Relaxed structures: Pb5CdS6

One point defect at a time was put into Pb5CdS6: S vacancy (site 2 of 3); Pb-on-S antisite (site 2 of 3); Cd-on-Pb antisite (site 3 of 3). The perfect cell has 36 atoms. Its lattice was held, and the atoms relaxed.

Pb5CdS6 (P-3m1), relaxed in r2SCAN:
{"group": "P-3m1", "cell": {"a": 4.16, "c": 20.413}, "sites": [["Cd", "1a", 0, 0, 0], ["Pb", "1b", 0, 0, 0.5], ["Pb", "2d", "1/3", "2/3", 0.3284], ["Pb", "2d", "1/3", "2/3", 0.843], ["S", "2c", 0, 0, 0.2426], ["S", "2d", "1/3", "2/3", 0.0702], ["S", "2d", "1/3", "2/3", 0.5858]]}

A neutral S vacancy (site 2 of 3) in Pb5CdS6 (P-3m1), 36-atom cell, relaxed in r2SCAN:
{"group": "P31m", "cell": {"a": 7.205, "c": 20.413}, "sites": [["Cd", "1a", 0, 0, 0.0019], ["Cd", "2b", "1/3", "2/3", 0.0013], ["Pb", "1a", 0, 0, 0.4968], ["Pb", "2b", "1/3", "2/3", 0.4987], ["Pb", "3c", 0, 0.3198, 0.3255], ["Pb", "3c", 0, 0.3329, 0.8435], ["Pb", "3c", 0, 0.6665, 0.6709], ["Pb", "3c", 0, 0.6712, 0.1601], ["S", "1a", 0, 0, 0.7582], ["S", "2b", "1/3", "2/3", 0.2421], ["S", "2b", "1/3", "2/3", 0.7573], ["S", "3c", 0, 0.3348, 0.5846], ["S", "3c", 0, 0.3392, 0.0733], ["S", "3c", 0, 0.6653, 0.4113], ["S", "3c", 0, 0.6676, 0.9314]]}

A neutral S vacancy (site 2 of 3) in Pb5CdS6 (P-3m1), 36-atom cell, relaxed in PBEsol:
{"group": "P31m", "cell": {"a": 7.128, "c": 20.129}, "sites": [["Cd", "1a", 0, 0, 0.0025], ["Cd", "2b", "1/3", "2/3", 0.0012], ["Pb", "1a", 0, 0, 0.4969], ["Pb", "2b", "1/3", "2/3", 0.4988], ["Pb", "3c", 0, 0.3217, 0.3251], ["Pb", "3c", 0, 0.333, 0.844], ["Pb", "3c", 0, 0.6666, 0.6712], ["Pb", "3c", 0, 0.6733, 0.16], ["S", "1a", 0, 0, 0.758], ["S", "2b", "1/3", "2/3", 0.2419], ["S", "2b", "1/3", "2/3", 0.7576], ["S", "3c", 0, 0.3336, 0.5844], ["S", "3c", 0, 0.339, 0.073], ["S", "3c", 0, 0.6627, 0.4107], ["S", "3c", 0, 0.6672, 0.932]]}

A neutral Pb-on-S antisite (site 2 of 3) in Pb5CdS6 (P-3m1), 36-atom cell, spin-polarized, relaxed in r2SCAN:
{"group": "P31m", "cell": {"a": 7.205, "c": 20.413}, "sites": [["Cd", "1a", 0, 0, 0.9978], ["Cd", "2b", "1/3", "2/3", 0.9959], ["Pb", "1a", 0, 0, 0.2434], ["Pb", "1a", 0, 0, 0.5014], ["Pb", "2b", "1/3", "2/3", 0.5029], ["Pb", "3c", 0, 0.3334, 0.8416], ["Pb", "3c", 0, 0.3482, 0.3323], ["Pb", "3c", 0, 0.6538, 0.1523], ["Pb", "3c", 0, 0.667, 0.6721], ["S", "1a", 0, 0, 0.7575], ["S", "2b", "1/3", "2/3", 0.2427], ["S", "2b", "1/3", "2/3", 0.7579], ["S", "3c", 0, 0.3313, 0.0673], ["S", "3c", 0, 0.335, 0.5881], ["S", "3c", 0, 0.6654, 0.9283], ["S", "3c", 0, 0.6712, 0.4185]]}

A neutral Pb-on-S antisite (site 2 of 3) in Pb5CdS6 (P-3m1), 36-atom cell, spin-polarized, relaxed in PBEsol (doubtful):
{"group": "P31m", "cell": {"a": 7.128, "c": 20.129}, "sites": [["Cd", "1a", 0, 0, 0.9977], ["Cd", "2b", "1/3", "2/3", 0.9962], ["Pb", "1a", 0, 0, 0.2445], ["Pb", "1a", 0, 0, 0.5003], ["Pb", "2b", "1/3", "2/3", 0.5027], ["Pb", "3c", 0, 0.3334, 0.842], ["Pb", "3c", 0, 0.3509, 0.3308], ["Pb", "3c", 0, 0.6552, 0.1523], ["Pb", "3c", 0, 0.6666, 0.6721], ["S", "1a", 0, 0, 0.7578], ["S", "2b", "1/3", "2/3", 0.2418], ["S", "2b", "1/3", "2/3", 0.7586], ["S", "3c", 0, 0.3326, 0.5884], ["S", "3c", 0, 0.333, 0.0671], ["S", "3c", 0, 0.6662, 0.9292], ["S", "3c", 0, 0.6687, 0.4185]]}

A neutral Cd-on-Pb antisite (site 3 of 3) in Pb5CdS6 (P-3m1), 36-atom cell, relaxed in r2SCAN:
{"group": "P-31m", "cell": {"a": 7.205, "c": 20.413}, "sites": [["Cd", "1a", 0, 0, 0], ["Cd", "1b", 0, 0, 0.5], ["Cd", "2c", "1/3", "2/3", 0], ["Pb", "2d", "1/3", "2/3", 0.5], ["Pb", "6k", 0, 0.3305, 0.3317], ["Pb", "6k", 0, 0.3366, 0.8415], ["S", "2e", 0, 0, 0.2481], ["S", "4h", "1/3", "2/3", 0.2434], ["S", "6k", 0, 0.3143, 0.5808], ["S", "6k", 0, 0.3344, 0.0708]]}

A neutral Cd-on-Pb antisite (site 3 of 3) in Pb5CdS6 (P-3m1), 36-atom cell, relaxed in PBEsol:
{"group": "P-31m", "cell": {"a": 7.128, "c": 20.129}, "sites": [["Cd", "1a", 0, 0, 0], ["Cd", "1b", 0, 0, 0.5], ["Cd", "2c", "1/3", "2/3", 0], ["Pb", "2d", "1/3", "2/3", 0.5], ["Pb", "6k", 0, 0.3327, 0.3316], ["Pb", "6k", 0, 0.335, 0.8417], ["S", "2e", 0, 0, 0.247], ["S", "4h", "1/3", "2/3", 0.2436], ["S", "6k", 0, 0.3147, 0.5809], ["S", "6k", 0, 0.3338, 0.0703]]}
